Crystal record: Tb2MnVO6 (P21/c)

The starting structure is that of Sm2CoMnO6 (P21/c), with Sm replaced by Tb, and Co replaced by V.

VASP relaxed the atoms and the lattice in PBE+U, with PBE PAW potentials (O, V_pv, Mn_pv, Tb_3), a 520 eV cutoff, Gaussian smearing of 0.05 eV, U = 3.25 eV on V d, U = 3.9 eV on Mn d and 5×4×3 k-points along the computed cell's own vectors. r2SCAN was run once at that geometry, with no U, from the same starting spins. The spins are collinear and spin–orbit coupling is left out, so no moment has an orbital part. An atom's moment is the part within a sphere round it, so the atoms' moments needn't add up to the cell's. In a test, such moments on V to Ni lay typically 0.2 to 0.4 μB from measured ordered moments. In a test, a search of spin orders like the one below ended with antiparallel spins for three in four known antiferromagnets, and with parallel ones for seven in eight ferromagnets.

Computing times, on virtual CPUs of a shared Intel Xeon server
Method | k-points | Work | Runs | Total CPU time
PBE+U (VASP) | 5×4×3 | 1 cell of 20 atoms, relaxed | 8 | 6.9 h
r2SCAN (VASP) | 5×4×3 | 1 cell of 20 atoms, fixed geometry | 1 | 1.7 h
A total includes any relaxation, mostly from another method's geometry, and further runs for band edges, spin states, other properties or references, whose cells and meshes can differ.

The 4f electrons of Tb are frozen in the core, as in Tb³⁺, so no computed moment includes theirs. By Hund's rules the free ion has 9 μB, from spin and orbit together, and a crystal's field can lower that. The PBE+U formation energy is against the pure elements, each relaxed by the same method but with no U on V or Mn. It includes the fitted corrections of Wang et al. (2021) that the Materials Project uses: −0.687 eV for each O, −1.700 eV for each V and −1.668 eV for each Mn. In a test on known compounds, such values lay typically 0.05 eV per atom from measured enthalpies, and over 0.18 in one case of ten. It doesn't show whether the crystal is stable against other compounds.

The crystal is monoclinic (P21/c). Its 20-atom cell in JSON:
{"lattice_angstrom": [[5.3534, 0.0, 0.0089], [0.0, 5.7288, 0.0], [-5.3294, 0.0, 7.8307]], "species": ["O", "O", "O", "O", "O", "O", "O", "O", "O", "O", "O", "O", "V", "V", "Mn", "Mn", "Tb", "Tb", "Tb", "Tb"], "fractional": [[0.1394, 0.0507, 0.7618], [0.1394, 0.4493, 0.2618], [0.8606, 0.9493, 0.2382], [0.8606, 0.5507, 0.7382], [0.737, 0.1764, 0.9452], [0.737, 0.3236, 0.4452], [0.263, 0.8236, 0.0548], [0.263, 0.6764, 0.5548], [0.3894, 0.204, 0.5686], [0.3894, 0.296, 0.0686], [0.6106, 0.796, 0.4314], [0.6106, 0.704, 0.9314], [0.5, 0.5, 0.5], [0.5, 0.0, 0.0], [0.0, 0.0, 0.5], [0.0, 0.5, 0.0], [0.2675, 0.4301, 0.7495], [0.2675, 0.0699, 0.2495], [0.7325, 0.5699, 0.2505], [0.7325, 0.9301, 0.7505]]}

Spin moments in μB, without the 4f electrons of Tb, in the same order of atoms:
PBE+U: 0.01 −0.01 0.01 −0.01 0.02 −0.02 0.02 −0.02 0.02 −0.02 0.02 −0.02 1.06 −1.06 4.55 −4.55 0.00 0.00 0.00 0.00
r2SCAN: 0.02 −0.02 0.02 −0.02 0.01 −0.01 0.01 −0.01 0.04 −0.04 0.04 −0.04 1.09 −1.09 4.39 −4.39 0.00 0.00 0.00 0.00

Net spin moment of the 20-atom cell, without the 4f electrons of Tb: PBE+U gives 0.00 μB, r2SCAN gives 0.00 μB
Formation energy: PBE+U gives −3.174 eV/atom
Volume: PBE+U gives 12.02 Å³ per atom

In PBE+U the state given has antiparallel spins that cancel, and a gap at the computed k-points. Its spins started with sizes of 3 μB on V and 5 μB on Mn. The crystal was first relaxed from a start with parallel spins, and two other patterns of signs were then tried at that geometry. The lower lay 3 meV per atom of Mn or V below the first state, so it was relaxed in its turn and is the one given. The first had parallel spins, with a net moment of 12.00 μB for this cell. So small a difference leaves the true order open. The relaxation kept the symmetry of the atoms and their starting spins. Any distortions of under 0.02 Å were then averaged out.